Relaxed structures: Li2TaNbO6

In Li2TaNbO6, every Li atom was replaced by Na, K or Ag. Each began in the structure of Li2TaNbO6, and the atoms and the lattice relaxed within its symmetry.

Na2TaNbO6 (R-3), relaxed in PBEsol (Quantum ESPRESSO):
{"group": "R-3", "cell": {"a": 5.485, "c": 13.565}, "sites": [["Na", "6c", 0, 0, 0.2499], ["Nb", "3b", 0, 0, 0.5], ["O", "18f", 0.0003, 0.563, 0.75], ["Ta", "3a", 0, 0, 0]]}

K2TaNbO6 (Fm-3m), relaxed in PBEsol (Quantum ESPRESSO):
{"group": "Fm-3m", "cell": {"a": 7.96}, "sites": [["K", "8c", 0.25, 0.25, 0.25], ["Nb", "4b", 0, 0, 0.5], ["O", "24e", 0, 0, 0.2498], ["Ta", "4a", 0, 0, 0]]}
